Crystal record: Ga6NP2As3 (Cm)

The starting structure is that of GaP (P6_3mc), with 1/2 of the P replaced by As and 1/6 of the P replaced by N in one ordered arrangement.

Method
r2SCAN: meta-GGA DFT (our DFT code), gave the structure
LDA: plane-wave DFT (our DFT code), relaxed for itself
PET-MAD-S 1.6: machine-learned potential, relaxed for itself

Computing times, on virtual CPUs of a shared Intel Xeon (Granite Rapids) server
Method | k-points | One run
r2SCAN (our DFT code) | 7×7×3 | 3.3 min on 2 CPUs
r2SCAN (VASP) | 7×7×3 | not given
LDA (our DFT code) | 7×7×3 | 4.3 min on 1 CPU
r2SCAN+D3(BJ) (our DFT code) | 7×7×3 | 5.2 min on 1 CPU
HSE06 (our DFT code) | 4×4×2 | 2.3 min on 6 CPUs
PET-MAD-S 1.6 | n/a | under 1 s on 1 CPU
One run is the wall time to compute the 12-atom cell from scratch, at fixed geometry with those k-points, plus any analysis of its bands, orbitals and charges, which differs between methods.

The formation energy's elemental references include orthorhombic P.

Properties
Method | Formation energy (eV/atom) | Volume per atom (Å³) | Bulk modulus (GPa)
r2SCAN | −0.362 | 19.74 | n/a
LDA | −0.284 | 19.06 | n/a
PET-MAD-S 1.6 | −0.354 | 19.78 | 79

It has no band gap in r2SCAN. The tight-binding model GFN1-xTB disagrees on the volume per atom, giving 21.45 Å³.

Stability
At 0 K, PET-MAD-S 1.6 finds no imaginary vibration in a supercell of 24 atoms.

Structure
The crystal is monoclinic (Cm). Its primitive cell in extended XYZ format, in Å:
12
Lattice="0 -3.8197 0 7.0986 1.9098 -0.0026 -2.4956 0 8.7354" pbc="T T T"
N 1.516 -1.91 7.834
P 4.697 0 7.385
P 3.213 -1.91 4.572
Ga 3.9 0 0.13
Ga 3.334 -1.91 6.931
Ga -0.047 -1.91 6.56
Ga 2.111 0 3.849
Ga 5.265 -1.91 3.484
Ga 0.506 -1.91 0.918
As 1.831 0 1.438
As 0.014 0 5.077
As 5.483 0 2.016